Relaxed structures: Hf3N2

In Hf3N2, one Hf atom in 21 (3-fold site) was replaced by Zr, Nb or W. All runs used one cell of 35 atoms, in which the atoms and the lattice relaxed.

Hf3N2 (R-3m), relaxed in PBE (VASP):
{"group": "R-3m", "cell": {"a": 3.218, "c": 23.34}, "sites": [["Hf", "3a", 0, 0, 0], ["Hf", "6c", 0, 0, 0.2209], ["N", "6c", 0, 0, 0.3885]]}

Zr substituting for Hf (3-fold site) in Hf3N2 (R-3m), 1 in 21, relaxed in PBE (VASP):
{"group": "R3", "cell": {"a": 8.521, "c": 23.357}, "sites": [["Hf", "3a", 0, 0, 0.065], ["Hf", "3a", 0, 0, 0.2857], ["Hf", "9b", 0.0471, 0.2381, 0.7316], ["Hf", "9b", 0.0471, 0.2375, 0.1734], ["Hf", "9b", 0.0477, 0.238, 0.9525], ["Hf", "9b", 0.1423, 0.7143, 0.0643], ["Hf", "9b", 0.1431, 0.714, 0.5068], ["Hf", "9b", 0.1432, 0.7143, 0.2855], ["N", "3a", 0, 0, 0.6741], ["N", "3a", 0, 0, 0.8973], ["N", "9b", 0.0478, 0.2383, 0.3408], ["N", "9b", 0.0481, 0.2406, 0.5643], ["N", "9b", 0.1426, 0.7141, 0.8972], ["N", "9b", 0.1429, 0.7147, 0.6742], ["Zr", "3a", 0, 0, 0.5061]]}

Nb substituting for Hf (3-fold site) in Hf3N2 (R-3m), 1 in 21, relaxed in PBE (VASP):
{"group": "R3", "cell": {"a": 8.501, "c": 23.279}, "sites": [["Hf", "3a", 0, 0, 0.0776], ["Hf", "3a", 0, 0, 0.8567], ["Hf", "9b", 0.0472, 0.811, 0.744], ["Hf", "9b", 0.0477, 0.8104, 0.5245], ["Hf", "9b", 0.0489, 0.8099, 0.3029], ["Hf", "9b", 0.1418, 0.4277, 0.6362], ["Hf", "9b", 0.143, 0.4288, 0.857], ["Hf", "9b", 0.1445, 0.4286, 0.0783], ["N", "3a", 0, 0, 0.2457], ["N", "3a", 0, 0, 0.469], ["N", "9b", 0.0469, 0.8088, 0.1353], ["N", "9b", 0.0471, 0.809, 0.9125], ["N", "9b", 0.1419, 0.4272, 0.246], ["N", "9b", 0.1428, 0.4287, 0.4683], ["Nb", "3a", 0, 0, 0.6362]]}

W substituting for Hf (3-fold site) in Hf3N2 (R-3m), 1 in 21, relaxed in PBE (VASP):
{"group": "R3", "cell": {"a": 8.484, "c": 23.228}, "sites": [["Hf", "3a", 0, 0, 0.0774], ["Hf", "3a", 0, 0, 0.8564], ["Hf", "9b", 0.0469, 0.8125, 0.7431], ["Hf", "9b", 0.0479, 0.8108, 0.5246], ["Hf", "9b", 0.0503, 0.81, 0.3029], ["Hf", "9b", 0.1412, 0.4267, 0.6361], ["Hf", "9b", 0.1435, 0.4288, 0.8568], ["Hf", "9b", 0.1462, 0.4285, 0.0787], ["N", "3a", 0, 0, 0.2459], ["N", "3a", 0, 0, 0.4691], ["N", "9b", 0.0462, 0.8083, 0.1353], ["N", "9b", 0.0468, 0.8086, 0.9127], ["N", "9b", 0.1429, 0.4289, 0.4679], ["N", "9b", 0.143, 0.4285, 0.2466], ["W", "3a", 0, 0, 0.6373]]}
